Relaxed structures: NbWS3Se

One point defect at a time was put into NbWS3Se: Se-on-S antisite (site 1 of 3); Se vacancy; H interstitial. The perfect cell has 24 atoms. Its lattice was held, and the atoms relaxed.

A neutral Se-on-S antisite (site 1 of 3) in NbWS3Se (P3m1), 24-atom cell, relaxed in PBE+D3(BJ):
{"group": "P3m1", "cell": {"a": 6.505, "c": 12.214}, "sites": [["Nb", "1a", 0, 0, 0.7421], ["Nb", "3d", 0.5003, 0.0006, 0.7419], ["S", "1a", 0, 0, 0.1276], ["S", "1c", "2/3", "1/3", 0.6138], ["S", "3d", 0.0001, 0.5001, 0.3773], ["S", "3d", 0.1668, 0.3336, 0.6144], ["S", "3d", 0.5003, 0.0007, 0.125], ["Se", "1a", 0, 0, 0.3905], ["Se", "1c", "2/3", "1/3", 0.8864], ["Se", "3d", 0.1667, 0.3334, 0.8863], ["W", "1c", "2/3", "1/3", 0.2514], ["W", "3d", 0.1682, 0.3364, 0.2512]]}

A neutral Se vacancy in NbWS3Se (P3m1), 24-atom cell, relaxed in PBE+D3(BJ):
{"group": "P3m1", "cell": {"a": 6.505, "c": 12.214}, "sites": [["Nb", "1b", "1/3", "2/3", 0.7398], ["Nb", "3d", 0.3571, 0.1785, 0.7385], ["S", "1a", 0, 0, 0.6353], ["S", "1b", "1/3", "2/3", 0.1273], ["S", "1b", "1/3", "2/3", 0.3793], ["S", "3d", 0.3328, 0.1664, 0.3794], ["S", "3d", 0.3331, 0.1666, 0.1272], ["S", "3d", 0.5004, 0.0008, 0.6082], ["Se", "3d", 0.001, 0.5005, 0.8865], ["W", "1a", 0, 0, 0.2533], ["W", "3d", 0.0001, 0.5, 0.2534]]}

A neutral H interstitial in NbWS3Se (P3m1), 24-atom cell, relaxed in PBE+D3(BJ):
{"group": "P3m1", "cell": {"a": 6.505, "c": 12.214}, "sites": [["H", "1a", 0, 0, 0.759], ["Nb", "1c", "2/3", "1/3", 0.7523], ["Nb", "3d", 0.1639, 0.3277, 0.7511], ["S", "1b", "1/3", "2/3", 0.6247], ["S", "1c", "2/3", "1/3", 0.1377], ["S", "1c", "2/3", "1/3", 0.3896], ["S", "3d", 0.1666, 0.3332, 0.3897], ["S", "3d", 0.1667, 0.3334, 0.1376], ["S", "3d", 0.3394, 0.1697, 0.6219], ["Se", "1b", "1/3", "2/3", 0.8934], ["Se", "3d", 0.3365, 0.1683, 0.898], ["W", "1b", "1/3", "2/3", 0.2637], ["W", "3d", 0.3333, 0.1666, 0.2637]]}
